Relaxed structures: SrTiO3

The crystal structure of SrTiO3 was changed from P63/mmc to Pm-3m or I4/mcm. The composition was held, and the atoms and the lattice relaxed within each structure's symmetry.

SrTiO3 (P63/mmc), unstable to distortion according to a learned potential, relaxed in PBE (Quantum ESPRESSO):
{"group": "P6_3/mmc", "cell": {"a": 5.622, "c": 13.855}, "sites": [["O", "6h", 0.0222, 0.5111, 0.75], ["O", "12k", 0.1644, 0.3288, 0.5821], ["Sr", "2b", 0, 0, 0.25], ["Sr", "4f", "1/3", "2/3", 0.105], ["Ti", "2a", 0, 0, 0], ["Ti", "4f", "1/3", "2/3", 0.6531]]}

SrTiO3 (P63/mmc), unstable to distortion according to a learned potential, relaxed in revTPSS (VASP):
{"group": "P6_3/mmc", "cell": {"a": 5.602, "c": 13.825}, "sites": [["O", "6h", 0.0201, 0.51, 0.75], ["O", "12k", 0.1644, 0.3288, 0.5821], ["Sr", "2b", 0, 0, 0.25], ["Sr", "4f", "1/3", "2/3", 0.1031], ["Ti", "2a", 0, 0, 0], ["Ti", "4f", "1/3", "2/3", 0.6537]]}

SrTiO3 (P63/mmc), unstable to distortion according to a learned potential, relaxed in LDA (SIESTA):
{"group": "P6_3/mmc", "cell": {"a": 5.492, "c": 13.575}, "sites": [["O", "6h", 0.0179, 0.5089, 0.75], ["O", "12k", 0.1643, 0.3287, 0.5822], ["Sr", "2b", 0, 0, 0.25], ["Sr", "4f", "1/3", "2/3", 0.1029], ["Ti", "2a", 0, 0, 0], ["Ti", "4f", "1/3", "2/3", 0.6537]]}

SrTiO3 (Pm-3m), relaxed in revTPSS (VASP):
{"group": "Pm-3m", "cell": {"a": 3.928}, "sites": [["O", "3c", 0, 0.5, 0.5], ["Sr", "1a", 0, 0, 0], ["Ti", "1b", 0.5, 0.5, 0.5]]}

SrTiO3 (I4/mcm), relaxed in revTPSS (VASP):
{"group": "I4/mcm", "cell": {"a": 5.546, "c": 7.874}, "sites": [["O", "4a", 0, 0, 0.25], ["O", "8h", 0.231, 0.269, 0], ["Sr", "4b", 0, 0.5, 0.25], ["Ti", "4c", 0, 0, 0]]}
